Relaxed structures: YFe2

Biaxial strain was applied to YFe2 in the (111) plane. Positive strain is tensile. The atoms and the rest of the lattice relaxed, so that the only stress is the imposed one.

YFe2 (Fd-3m), -1.5% biaxial strain in the (111) plane, spin-polarized, relaxed in PBE (GPAW):
{"group": "R-3m", "cell": {"a": 5.066, "c": 12.758}, "sites": [["Fe", "3b", 0, 0, 0.5], ["Fe", "9e", 0, 0.5, 0], ["Y", "6c", 0, 0, 0.1241]]}

YFe2 (Fd-3m), -3% biaxial strain in the (111) plane, spin-polarized, relaxed in PBE (GPAW):
{"group": "R-3m", "cell": {"a": 4.989, "c": 12.912}, "sites": [["Fe", "3b", 0, 0, 0.5], ["Fe", "9e", 0, 0.5, 0], ["Y", "6c", 0, 0, 0.1234]]}

YFe2 (Fd-3m), -4.5% biaxial strain in the (111) plane, spin-polarized, relaxed in PBE (GPAW):
{"group": "R-3m", "cell": {"a": 4.912, "c": 13.069}, "sites": [["Fe", "3a", 0, 0, 0], ["Fe", "9d", 0, 0.5, 0.5], ["Y", "6c", 0, 0, 0.3773]]}

YFe2 (Fd-3m), -4.5% biaxial strain in the (111) plane, other dimensions held, spin-polarized, relaxed in PBE (GPAW):
{"group": "R-3m", "cell": {"a": 4.912, "c": 12.598}, "sites": [["Fe", "3a", 0, 0, 0], ["Fe", "9d", 0, 0.5, 0.5], ["Y", "6c", 0, 0, 0.376]]}
